Crystal record: NaAgS (P63/mmc)

NaAgS was derived from RbAgS (P63/mmc) by replacing Rb by Na.

We optimised the atoms and lattice with plane-wave HSE06 in VASP, keeping the symmetry. For comparison we relaxed it with r2SCAN (VASP) and the machine-learned potential PET-OMAD-S.

Computing times, on virtual CPUs of a shared Intel Xeon server
Method | k-points | One run
HSE06 (VASP) | 4×4×2 | not given
r2SCAN (VASP) | 8×8×3 | not given
r2SCAN+D3(BJ) (GPAW) | 8×8×3 | 77 s on 2 CPUs
r2SCAN0 (VASP) | 4×4×2 | not given
PET-OMAD-S | n/a | under 1 s on 1 CPU
One run is the wall time to compute the 6-atom cell from scratch, at fixed geometry with those k-points, plus any analysis of its bands, orbitals and charges, which differs between methods. Semilocal runs correct the energies, forces and stresses of HSE06 (VASP) for a coarse k-mesh, and a single run's time leaves them out.

The cell's proportions changed by 26% as it relaxed. The formation energy's elemental references include the S8 molecule. The HSE06 k-mesh is coarse, which can put its gap about 0.05 eV off.

The crystal is hexagonal (P63/mmc). Its primitive cell in fractional coordinates:
a, b, c = 4.321, 4.321, 7.671 Å; α, β, γ = 90°, 90°, 120°
S 0.3333 0.6667 0.75
S 0.6667 0.3333 0.25
Na 0 0 0
Na 0 0 0.5
Ag 0.3333 0.6667 0.25
Ag 0.6667 0.3333 0.75

At 0 K, PBEsol in the program VASP finds no imaginary vibration at the zone centre, though local-orbital PBEsol+D3(BJ) in the program SIESTA finds it unstable, with imaginary vibration at the zone centre (down to 70i cm⁻¹).

Property | HSE06 | r2SCAN | PET-OMAD-S
Band gap (eV) | 0.97 | 0.46 | n/a
Formation energy (eV/atom) | −0.655 | −0.703 | −0.567
Volume per atom (Å³) | 20.67 | 20.10 | 20.01
Bulk modulus (GPa) | n/a | n/a | 39
Harmonic-mean electron mass (m_e) | n/a | 0.090 | n/a
Harmonic-mean hole mass (m_e) | n/a | 0.17 | n/a

In HSE06 the valence edge is mainly S p and Ag d; the conduction edge is mainly Ag s and S s. r2SCAN0 typically makes a semiconductor's gap 0.7 eV too wide. The hybrid r2SCAN0 in the program VASP disagrees on the band gap, giving 1.93 eV. All-electron PBEsol in the program FLEUR disagrees on the band gap, giving 0.00 eV.